Relaxed structures: MgTa2O6

A uniaxial stress strained MgTa2O6 along [110]. Positive strain is tensile. The atoms and the rest of the lattice relaxed, so that the only stress is the imposed one.

MgTa2O6 (P42/mnm), relaxed in rMS-RPBEl (VASP):
{"group": "P4_2/mnm", "cell": {"a": 4.774, "c": 9.242}, "sites": [["Mg", "2a", 0, 0, 0], ["O", "4f", 0.1881, 0.8119, 0.5], ["O", "8j", 0.203, 0.797, 0.1769], ["Ta", "4e", 0, 0, 0.332]]}

MgTa2O6 (P42/mnm), -1.6% uniaxial strain along [110], relaxed in HSE06 (our DFT code):
{"group": "Cmmm", "cell": {"a": 6.572, "b": 6.674, "c": 9.234}, "sites": [["Mg", "2a", 0, 0, 0], ["Mg", "2c", 0, 0.5, 0.5], ["O", "4g", 0.1903, 0.5, 0], ["O", "4j", 0, 0.1882, 0.5], ["O", "8n", 0, 0.2028, 0.1767], ["O", "8o", 0.2009, 0.5, 0.3248], ["Ta", "4k", 0, 0, 0.3328], ["Ta", "4l", 0, 0.5, 0.1673]]}

MgTa2O6 (P42/mnm), -1.6% uniaxial strain along [110], relaxed in PBEsol (our DFT code):
{"group": "Cmmm", "cell": {"a": 6.578, "b": 6.679, "c": 9.226}, "sites": [["Mg", "2a", 0, 0, 0], ["Mg", "2c", 0, 0.5, 0.5], ["O", "4g", 0.1914, 0.5, 0], ["O", "4j", 0, 0.1894, 0.5], ["O", "8n", 0, 0.2029, 0.1764], ["O", "8o", 0.2009, 0.5, 0.3251], ["Ta", "4k", 0, 0, 0.3329], ["Ta", "4l", 0, 0.5, 0.1672]]}

MgTa2O6 (P42/mnm), -1.6% uniaxial strain along [110], relaxed in r2SCAN (our DFT code):
{"group": "Cmmm", "cell": {"a": 6.574, "b": 6.675, "c": 9.24}, "sites": [["Mg", "2a", 0, 0, 0], ["Mg", "2c", 0, 0.5, 0.5], ["O", "4g", 0.1913, 0.5, 0], ["O", "4j", 0, 0.1893, 0.5], ["O", "8n", 0, 0.2026, 0.1761], ["O", "8o", 0.2007, 0.5, 0.3253], ["Ta", "4k", 0, 0, 0.3329], ["Ta", "4l", 0, 0.5, 0.1672]]}

MgTa2O6 (P42/mnm), -1.6% uniaxial strain along [110], relaxed in rMS-RPBEl (VASP):
{"group": "Cmmm", "cell": {"a": 6.644, "b": 6.746, "c": 9.291}, "sites": [["Mg", "2a", 0, 0, 0], ["Mg", "2c", 0, 0.5, 0.5], ["O", "4g", 0.1902, 0.5, 0], ["O", "4j", 0, 0.1881, 0.5], ["O", "8n", 0, 0.2034, 0.1774], ["O", "8o", 0.2015, 0.5, 0.3241], ["Ta", "4k", 0, 0, 0.3327], ["Ta", "4l", 0, 0.5, 0.1674]]}

MgTa2O6 (P42/mnm), -0.8% uniaxial strain along [110], relaxed in HSE06 (our DFT code):
{"group": "Cmmm", "cell": {"a": 6.626, "b": 6.677, "c": 9.209}, "sites": [["Mg", "2a", 0, 0, 0], ["Mg", "2c", 0, 0.5, 0.5], ["O", "4g", 0.1893, 0.5, 0], ["O", "4j", 0, 0.1883, 0.5], ["O", "8n", 0, 0.2027, 0.1764], ["O", "8o", 0.2017, 0.5, 0.3243], ["Ta", "4k", 0, 0, 0.3324], ["Ta", "4l", 0, 0.5, 0.1676]]}

MgTa2O6 (P42/mnm), -0.8% uniaxial strain along [110], relaxed in PBEsol (our DFT code):
{"group": "Cmmm", "cell": {"a": 6.631, "b": 6.682, "c": 9.2}, "sites": [["Mg", "2a", 0, 0, 0], ["Mg", "2c", 0, 0.5, 0.5], ["O", "4g", 0.1905, 0.5, 0], ["O", "4j", 0, 0.1895, 0.5], ["O", "8n", 0, 0.2028, 0.1762], ["O", "8o", 0.2018, 0.5, 0.3246], ["Ta", "4k", 0, 0, 0.3326], ["Ta", "4l", 0, 0.5, 0.1675]]}

MgTa2O6 (P42/mnm), -0.8% uniaxial strain along [110], relaxed in r2SCAN (our DFT code):
{"group": "Cmmm", "cell": {"a": 6.627, "b": 6.678, "c": 9.215}, "sites": [["Mg", "2a", 0, 0, 0], ["Mg", "2c", 0, 0.5, 0.5], ["O", "4g", 0.1904, 0.5, 0], ["O", "4j", 0, 0.1894, 0.5], ["O", "8n", 0, 0.2025, 0.1759], ["O", "8o", 0.2016, 0.5, 0.3249], ["Ta", "4k", 0, 0, 0.3325], ["Ta", "4l", 0, 0.5, 0.1675]]}

MgTa2O6 (P42/mnm), -0.8% uniaxial strain along [110], relaxed in rMS-RPBEl (VASP):
{"group": "Cmmm", "cell": {"a": 6.698, "b": 6.749, "c": 9.266}, "sites": [["Mg", "2a", 0, 0, 0], ["Mg", "2c", 0, 0.5, 0.5], ["O", "4g", 0.1892, 0.5, 0], ["O", "4j", 0, 0.1881, 0.5], ["O", "8n", 0, 0.2032, 0.1772], ["O", "8o", 0.2022, 0.5, 0.3236], ["Ta", "4k", 0, 0, 0.3323], ["Ta", "4l", 0, 0.5, 0.1677]]}

MgTa2O6 (P42/mnm), +0.8% uniaxial strain along [110], relaxed in HSE06 (our DFT code):
{"group": "Cmmm", "cell": {"a": 6.682, "b": 6.733, "c": 9.163}, "sites": [["Mg", "2a", 0, 0, 0], ["Mg", "2c", 0, 0.5, 0.5], ["O", "4h", 0.1883, 0, 0.5], ["O", "4i", 0, 0.3128, 0], ["O", "8n", 0, 0.2968, 0.3233], ["O", "8o", 0.2023, 0, 0.176], ["Ta", "4k", 0, 0, 0.3317], ["Ta", "4l", 0, 0.5, 0.1682]]}

MgTa2O6 (P42/mnm), +0.8% uniaxial strain along [110], relaxed in PBEsol (our DFT code):
{"group": "Cmmm", "cell": {"a": 6.687, "b": 6.738, "c": 9.153}, "sites": [["Mg", "2a", 0, 0, 0], ["Mg", "2c", 0, 0.5, 0.5], ["O", "4h", 0.1895, 0, 0.5], ["O", "4i", 0, 0.3116, 0], ["O", "8n", 0, 0.2966, 0.3235], ["O", "8o", 0.2025, 0, 0.1757], ["Ta", "4k", 0, 0, 0.3319], ["Ta", "4l", 0, 0.5, 0.1681]]}

MgTa2O6 (P42/mnm), +0.8% uniaxial strain along [110], relaxed in r2SCAN (our DFT code):
{"group": "Cmmm", "cell": {"a": 6.683, "b": 6.734, "c": 9.169}, "sites": [["Mg", "2a", 0, 0, 0], ["Mg", "2c", 0, 0.5, 0.5], ["O", "4h", 0.1894, 0, 0.5], ["O", "4i", 0, 0.3117, 0], ["O", "8n", 0, 0.2969, 0.3239], ["O", "8o", 0.2022, 0, 0.1754], ["Ta", "4k", 0, 0, 0.3318], ["Ta", "4l", 0, 0.5, 0.1681]]}

MgTa2O6 (P42/mnm), +0.8% uniaxial strain along [110], relaxed in rMS-RPBEl (VASP):
{"group": "Cmmm", "cell": {"a": 6.755, "b": 6.806, "c": 9.22}, "sites": [["Mg", "2a", 0, 0, 0], ["Mg", "2c", 0, 0.5, 0.5], ["O", "4h", 0.1882, 0, 0.5], ["O", "4i", 0, 0.313, 0], ["O", "8n", 0, 0.2964, 0.3225], ["O", "8o", 0.2027, 0, 0.1767], ["Ta", "4k", 0, 0, 0.3316], ["Ta", "4l", 0, 0.5, 0.1683]]}

MgTa2O6 (P42/mnm), +1.6% uniaxial strain along [110], relaxed in HSE06 (our DFT code):
{"group": "Cmmm", "cell": {"a": 6.684, "b": 6.786, "c": 9.142}, "sites": [["Mg", "2a", 0, 0, 0], ["Mg", "2c", 0, 0.5, 0.5], ["O", "4h", 0.1883, 0, 0.5], ["O", "4i", 0, 0.314, 0], ["O", "8n", 0, 0.2961, 0.3227], ["O", "8o", 0.2021, 0, 0.1758], ["Ta", "4k", 0, 0, 0.3314], ["Ta", "4l", 0, 0.5, 0.1685]]}

MgTa2O6 (P42/mnm), +1.6% uniaxial strain along [110], relaxed in PBEsol (our DFT code):
{"group": "Cmmm", "cell": {"a": 6.69, "b": 6.792, "c": 9.132}, "sites": [["Mg", "2a", 0, 0, 0], ["Mg", "2c", 0, 0.5, 0.5], ["O", "4h", 0.1896, 0, 0.5], ["O", "4i", 0, 0.3127, 0], ["O", "8n", 0, 0.2959, 0.323], ["O", "8o", 0.2023, 0, 0.1755], ["Ta", "4k", 0, 0, 0.3315], ["Ta", "4l", 0, 0.5, 0.1684]]}

MgTa2O6 (P42/mnm), +1.6% uniaxial strain along [110], relaxed in r2SCAN (our DFT code):
{"group": "Cmmm", "cell": {"a": 6.685, "b": 6.788, "c": 9.148}, "sites": [["Mg", "2a", 0, 0, 0], ["Mg", "2c", 0, 0.5, 0.5], ["O", "4h", 0.1894, 0, 0.5], ["O", "4i", 0, 0.3128, 0], ["O", "8n", 0, 0.2963, 0.3233], ["O", "8o", 0.202, 0, 0.1752], ["Ta", "4k", 0, 0, 0.3315], ["Ta", "4l", 0, 0.5, 0.1684]]}

MgTa2O6 (P42/mnm), +1.6% uniaxial strain along [110], relaxed in rMS-RPBEl (VASP):
{"group": "Cmmm", "cell": {"a": 6.757, "b": 6.86, "c": 9.2}, "sites": [["Mg", "2a", 0, 0, 0], ["Mg", "2c", 0, 0.5, 0.5], ["O", "4h", 0.1882, 0, 0.5], ["O", "4i", 0, 0.3142, 0], ["O", "8n", 0, 0.2957, 0.3219], ["O", "8o", 0.2025, 0, 0.1766], ["Ta", "4k", 0, 0, 0.3313], ["Ta", "4l", 0, 0.5, 0.1686]]}

MgTa2O6 (P42/mnm), +1.6% uniaxial strain along [110], other dimensions held, relaxed in HSE06 (our DFT code):
{"group": "Cmmm", "cell": {"a": 6.679, "b": 6.786, "c": 9.185}, "sites": [["Mg", "2a", 0, 0, 0], ["Mg", "2c", 0, 0.5, 0.5], ["O", "4h", 0.1881, 0, 0.5], ["O", "4i", 0, 0.3143, 0], ["O", "8n", 0, 0.2961, 0.3223], ["O", "8o", 0.202, 0, 0.1762], ["Ta", "4k", 0, 0, 0.3316], ["Ta", "4l", 0, 0.5, 0.1683]]}

MgTa2O6 (P42/mnm), +1.6% uniaxial strain along [110], other dimensions held, relaxed in PBEsol (our DFT code):
{"group": "Cmmm", "cell": {"a": 6.685, "b": 6.792, "c": 9.176}, "sites": [["Mg", "2a", 0, 0, 0], ["Mg", "2c", 0, 0.5, 0.5], ["O", "4h", 0.1894, 0, 0.5], ["O", "4i", 0, 0.313, 0], ["O", "8n", 0, 0.2959, 0.3225], ["O", "8o", 0.2022, 0, 0.1759], ["Ta", "4k", 0, 0, 0.3317], ["Ta", "4l", 0, 0.5, 0.1682]]}

MgTa2O6 (P42/mnm), +1.6% uniaxial strain along [110], other dimensions held, relaxed in r2SCAN (our DFT code):
{"group": "Cmmm", "cell": {"a": 6.681, "b": 6.788, "c": 9.191}, "sites": [["Mg", "2a", 0, 0, 0], ["Mg", "2c", 0, 0.5, 0.5], ["O", "4h", 0.1893, 0, 0.5], ["O", "4i", 0, 0.3131, 0], ["O", "8n", 0, 0.2963, 0.3229], ["O", "8o", 0.2019, 0, 0.1756], ["Ta", "4k", 0, 0, 0.3317], ["Ta", "4l", 0, 0.5, 0.1682]]}

MgTa2O6 (P42/mnm), +1.6% uniaxial strain along [110], other dimensions held, relaxed in rMS-RPBEl (VASP):
{"group": "Cmmm", "cell": {"a": 6.752, "b": 6.86, "c": 9.243}, "sites": [["Mg", "2a", 0, 0, 0], ["Mg", "2c", 0, 0.5, 0.5], ["O", "4h", 0.188, 0, 0.5], ["O", "4i", 0, 0.3145, 0], ["O", "8n", 0, 0.2957, 0.3215], ["O", "8o", 0.2024, 0, 0.1769], ["Ta", "4k", 0, 0, 0.3315], ["Ta", "4l", 0, 0.5, 0.1685]]}
